Computed properties of WSn2S3Te2Se (Cm)

WSn2S3Te2Se was derived from TaSn2S3Se3 (Cm; itself made from SnSe2 by substitution) by replacing 66.7% of the Se by Te in an ordered pattern, then replacing Ta by W.

VASP relaxed the cell in rev-vdW-DF2, with PBE PAW potentials (S, Se, Sn_d, Te, W_sv), a 500 eV cutoff, Gaussian smearing of 0.1 eV. That geometry also served for the hybrid HSE06 (VASP).

Computing times, on virtual CPUs of a shared Intel Xeon server
Method | k-points | One run
rev-vdW-DF2 (VASP) | 8×8×4 | 2.2 min on 8 CPUs
r2SCAN+rVV10 (VASP) | 8×8×4 | 6.4 min on 4 CPUs
MS0 (VASP) | 8×8×4 | 5.7 min on 4 CPUs
HSE06 (VASP) | 8×8×4 | 42 min on 16 CPUs
One run is the wall time to compute the 9-atom cell from scratch, at fixed geometry with those k-points, plus any analysis of its bands, orbitals and charges, which differs between methods. HSE06 (VASP) takes its exact exchange from every second k-point along each axis.

The formation energy's elemental references include the S8 molecule. HSE06 tends to make a metal's bands too wide and its moments too large, so a GGA is often nearer to measurement. The density of states is a broadened average over interpolated bands, and can be 20% or more from the value at the Fermi level itself.

data_WSn2S3Te2Se
_symmetry_space_group_name_H-M 'Cm'
_symmetry_Int_Tables_number 8
_cell_length_a 13.841
_cell_length_b 3.511
_cell_length_c 9.696
_cell_angle_alpha 90
_cell_angle_beta 102.92
_cell_angle_gamma 90
loop_
_atom_site_label
_atom_site_fract_x
_atom_site_fract_y
_atom_site_fract_z
S1 0.8089 0 0.8318
S2 0.4707 0 0.2001
S3 0.8584 0 0.5052
Te1 0.2143 0 0.1055
Te2 0.1349 0 0.5638
Se1 0.5178 0 0.7897
Sn1 0.9897 0 0.0114
Sn2 0.6618 0 0.3237
W1 0.3436 0 0.669

Method | Formation energy (eV/atom) | Volume per atom (Å³) | Density of states at E_F (states/eV per atom)
rev-vdW-DF2 | −0.289 | 25.52 | 0.53
HSE06 | n/a | n/a | 0.33

It has no band gap in rev-vdW-DF2. It has none in HSE06 either.